Tetragonal AgSbPdSn from first principles

This crystal was modelled from AgInPdSn (I-4m2; itself made from AgIn3 by substitution) by replacing In by Sb.

r2SCAN: meta-GGA DFT (our DFT code), gave the structure
PBEsol: plane-wave DFT (our DFT code), relaxed for itself

Computing times, on virtual CPUs of a shared Intel Xeon (Granite Rapids) server
Method | k-points | One run
r2SCAN (our DFT code) | 12×12×12 | 2.1 min on 2 CPUs
r2SCAN (VASP) | 12×12×12 | not given
PBEsol (our DFT code) | 12×12×12 | 2.3 min on 1 CPU
r2SCAN+D3(BJ)-ATM (our DFT code) | 12×12×12 | 2.5 min on 1 CPU
One run is the wall time to compute the 4-atom cell from scratch, at fixed geometry with those k-points, plus any analysis of its bands, orbitals and charges, which differs between methods.

A machine-learned potential finds that this structure, once disturbed, distorts and gains at least 72 meV per atom. The plasma energy is the unscreened one, from the bands' slopes on the Fermi surface, which was sampled on a fine grid of its own, and not on the k-mesh. It is not the plasmon's energy, which is shifted by transitions between bands. Among metals that have been measured, Drude fits to optical data mostly come within 10% of such values for simple and noble metals. They are up to about 40% lower for transition metals and their compounds, and lower still for strongly correlated ones. The mean over directions is a root mean square. The product ρλ of resistivity and mean free path follows from the Fermi surface alone, which was sampled on a fine grid of its own, and not on the k-mesh. It assumes one mean free path λ for all electrons, and gives neither ρ nor λ by itself. The smaller it is, the less resistivity a thin film's or wire's surfaces add. As a guide to real films it is rough: among metals that have been measured, fits to resistivity against thickness match it for some, and are larger for most, at times tenfold. The mean over directions is a harmonic one.

{"space_group": "I-4m2 (No. 119)", "abc_angstrom": [4.598, 4.598, 7.783], "angles": [90, 90, 90], "sites": [["Pd", "2b", 0, 0, 0.5], ["Ag", "2a", 0, 0, 0], ["Sb", "2d", 0.5, 0, 0.25], ["Sn", "2c", 0, 0.5, 0.25]]}

Method | Formation energy (eV/atom) | Volume per atom (Å³) | Drude plasma energy (mean over directions), in eV | Resistivity times mean free path, ρλ (mean over directions), in 10⁻¹⁶ Ω m²
r2SCAN | 0.003 | 20.57 | 6.72 | 11.1
PBEsol | −0.101 | 19.94 | 6.42 | 12.0

It has no band gap in r2SCAN.

At 0 K, PBEsol finds almost no stiffness against one strain.